Relaxed structures: Pb2ZrTiO6

Biaxial strain was applied to Pb2ZrTiO6 in the (110) plane. Positive strain is tensile. The atoms and the rest of the lattice relaxed, so that the only stress is the imposed one.

Pb2ZrTiO6 (P4mm), -1.2% biaxial strain in the (110) plane, relaxed in PBEsol (VASP):
{"group": "Cmm2", "cell": {"a": 5.576, "b": 5.696, "c": 8.326}, "sites": [["O", "2b", 0, 0.5, 0.0244], ["O", "2b", 0, 0.5, 0.4978], ["O", "4c", 0.25, 0.25, 0.2565], ["O", "4c", 0.25, 0.25, 0.733], ["Pb", "2a", 0, 0, 0.0747], ["Pb", "2a", 0, 0, 0.5432], ["Ti", "2b", 0, 0.5, 0.284], ["Zr", "2b", 0, 0.5, 0.7871]]}

Pb2ZrTiO6 (P4mm), +1.2% biaxial strain in the (110) plane, relaxed in PBEsol (VASP):
{"group": "Cmm2", "cell": {"a": 5.601, "b": 5.712, "c": 8.528}, "sites": [["O", "2b", 0, 0.5, 0.5069], ["O", "2b", 0, 0.5, 0.9798], ["O", "4c", 0.25, 0.25, 0.2679], ["O", "4c", 0.25, 0.25, 0.7453], ["Pb", "2a", 0, 0, 0.4514], ["Pb", "2a", 0, 0, 0.9206], ["Ti", "2b", 0, 0.5, 0.7146], ["Zr", "2b", 0, 0.5, 0.2102]]}

Pb2ZrTiO6 (P4mm), +2.4% biaxial strain in the (110) plane, relaxed in PBEsol (VASP):
{"group": "Cmm2", "cell": {"a": 5.559, "b": 5.78, "c": 8.629}, "sites": [["O", "2b", 0, 0.5, 0.5094], ["O", "2b", 0, 0.5, 0.9821], ["O", "4c", 0.25, 0.25, 0.2681], ["O", "4c", 0.25, 0.25, 0.7462], ["Pb", "2a", 0, 0, 0.4485], ["Pb", "2a", 0, 0, 0.9183], ["Ti", "2b", 0, 0.5, 0.7139], ["Zr", "2b", 0, 0.5, 0.209]]}

Pb2ZrTiO6 (P4mm), +2.4% biaxial strain in the (110) plane, other dimensions held, relaxed in PBEsol (VASP):
{"group": "Cmm2", "cell": {"a": 5.644, "b": 5.78, "c": 8.629}, "sites": [["O", "2b", 0, 0.5, 0.5103], ["O", "2b", 0, 0.5, 0.9834], ["O", "4c", 0.25, 0.25, 0.2678], ["O", "4c", 0.25, 0.25, 0.7465], ["Pb", "2a", 0, 0, 0.4465], ["Pb", "2a", 0, 0, 0.9166], ["Ti", "2b", 0, 0.5, 0.7145], ["Zr", "2b", 0, 0.5, 0.2099]]}
